Relaxed structures: La2PtNiZn4

In La2PtNiZn4, a fraction x of the La atoms was replaced by Sc. Every composition used one cell of 8 atoms with 2 of these sites, and the atoms and the lattice relaxed.

La2PtNiZn4 (Amm2), relaxed in PBEsol:
{"group": "Amm2", "cell": {"a": 7.435, "b": 4.121, "c": 9.784}, "sites": [["La", "2a", 0, 0, 0.9982], ["La", "2b", 0.5, 0, 0.1257], ["Ni", "2a", 0, 0, 0.2711], ["Pt", "2b", 0.5, 0, 0.8433], ["Zn", "4c", 0.1861, 0, 0.7113], ["Zn", "4c", 0.2919, 0, 0.4046]]}

La2PtNiZn4 (Amm2), relaxed in r2SCAN+rVV10:
{"group": "Amm2", "cell": {"a": 7.5, "b": 4.123, "c": 9.863}, "sites": [["La", "2a", 0, 0, 0.0011], ["La", "2b", 0.5, 0, 0.1237], ["Ni", "2a", 0, 0, 0.2709], ["Pt", "2b", 0.5, 0, 0.8427], ["Zn", "4c", 0.186, 0, 0.7151], ["Zn", "4c", 0.2911, 0, 0.4007]]}

La2PtNiZn4 (Amm2), relaxed in HSE06:
{"group": "Amm2", "cell": {"a": 7.776, "b": 4.084, "c": 9.933}, "sites": [["La", "2a", 0, 0, 0.0018], ["La", "2b", 0.5, 0, 0.1221], ["Ni", "2a", 0, 0, 0.2748], ["Pt", "2b", 0.5, 0, 0.8402], ["Zn", "4c", 0.1897, 0, 0.7157], ["Zn", "4c", 0.2891, 0, 0.3999]]}

La2PtNiZn4 (Amm2), relaxed in HISS:
{"group": "Amm2", "cell": {"a": 7.746, "b": 4.085, "c": 9.936}, "sites": [["La", "2a", 0, 0, 0.0034], ["La", "2b", 0.5, 0, 0.1212], ["Ni", "2a", 0, 0, 0.2743], ["Pt", "2b", 0.5, 0, 0.8401], ["Zn", "4c", 0.1892, 0, 0.7177], ["Zn", "4c", 0.2892, 0, 0.3979]]}

LaScPtNiZn4 (Amm2), relaxed in PBEsol:
{"group": "Amm2", "cell": {"a": 7.439, "b": 3.924, "c": 9.523}, "sites": [["La", "2b", 0.5, 0, 0.1284], ["Ni", "2a", 0, 0, 0.2728], ["Pt", "2b", 0.5, 0, 0.8446], ["Sc", "2a", 0, 0, 0.9918], ["Zn", "4c", 0.1786, 0, 0.7035], ["Zn", "4c", 0.2731, 0, 0.4128]]}

LaScPtNiZn4 (Amm2), relaxed in r2SCAN+rVV10:
{"group": "Amm2", "cell": {"a": 7.496, "b": 3.924, "c": 9.572}, "sites": [["La", "2b", 0.5, 0, 0.1276], ["Ni", "2a", 0, 0, 0.2726], ["Pt", "2b", 0.5, 0, 0.8444], ["Sc", "2a", 0, 0, 0.9934], ["Zn", "4c", 0.1777, 0, 0.7056], ["Zn", "4c", 0.2717, 0, 0.4106]]}

LaScPtNiZn4 (Amm2), relaxed in HSE06:
{"group": "Amm2", "cell": {"a": 7.593, "b": 3.979, "c": 9.636}, "sites": [["La", "2b", 0.5, 0, 0.1263], ["Ni", "2a", 0, 0, 0.2741], ["Pt", "2b", 0.5, 0, 0.8419], ["Sc", "2a", 0, 0, 0.9956], ["Zn", "4c", 0.1779, 0, 0.7069], ["Zn", "4c", 0.2742, 0, 0.4092]]}

LaScPtNiZn4 (Amm2), relaxed in HISS:
{"group": "Amm2", "cell": {"a": 7.536, "b": 3.999, "c": 9.613}, "sites": [["La", "2b", 0.5, 0, 0.1255], ["Ni", "2a", 0, 0, 0.2725], ["Pt", "2b", 0.5, 0, 0.8416], ["Sc", "2a", 0, 0, 0.9975], ["Zn", "4c", 0.1772, 0, 0.7087], ["Zn", "4c", 0.2746, 0, 0.4078]]}

Sc2PtNiZn4 (Amm2), relaxed in PBEsol:
{"group": "Amm2", "cell": {"a": 7.288, "b": 3.846, "c": 9.001}, "sites": [["Ni", "2a", 0, 0, 0.2803], ["Pt", "2b", 0.5, 0, 0.836], ["Sc", "2a", 0, 0, 0.9912], ["Sc", "2b", 0.5, 0, 0.129], ["Zn", "4c", 0.188, 0, 0.6972], ["Zn", "4c", 0.2866, 0, 0.4197]]}

Sc2PtNiZn4 (Amm2), relaxed in r2SCAN+rVV10:
{"group": "Amm2", "cell": {"a": 7.303, "b": 3.849, "c": 9.037}, "sites": [["Ni", "2a", 0, 0, 0.28], ["Pt", "2b", 0.5, 0, 0.8363], ["Sc", "2a", 0, 0, 0.9915], ["Sc", "2b", 0.5, 0, 0.1289], ["Zn", "4c", 0.188, 0, 0.6976], ["Zn", "4c", 0.2861, 0, 0.4191]]}

Sc2PtNiZn4 (Amm2), relaxed in HSE06:
{"group": "Amm2", "cell": {"a": 7.42, "b": 3.906, "c": 9.064}, "sites": [["Ni", "2a", 0, 0, 0.2816], ["Pt", "2b", 0.5, 0, 0.8344], ["Sc", "2a", 0, 0, 0.9935], ["Sc", "2b", 0.5, 0, 0.1278], ["Zn", "4c", 0.1882, 0, 0.6995], ["Zn", "4c", 0.2875, 0, 0.417]]}

Sc2PtNiZn4 (Amm2), relaxed in HISS:
{"group": "Amm2", "cell": {"a": 7.341, "b": 3.96, "c": 8.972}, "sites": [["Ni", "2a", 0, 0, 0.2818], ["Pt", "2b", 0.5, 0, 0.8333], ["Sc", "2a", 0, 0, 0.9952], ["Sc", "2b", 0.5, 0, 0.1271], ["Zn", "4c", 0.1858, 0, 0.7003], ["Zn", "4c", 0.2901, 0, 0.4162]]}
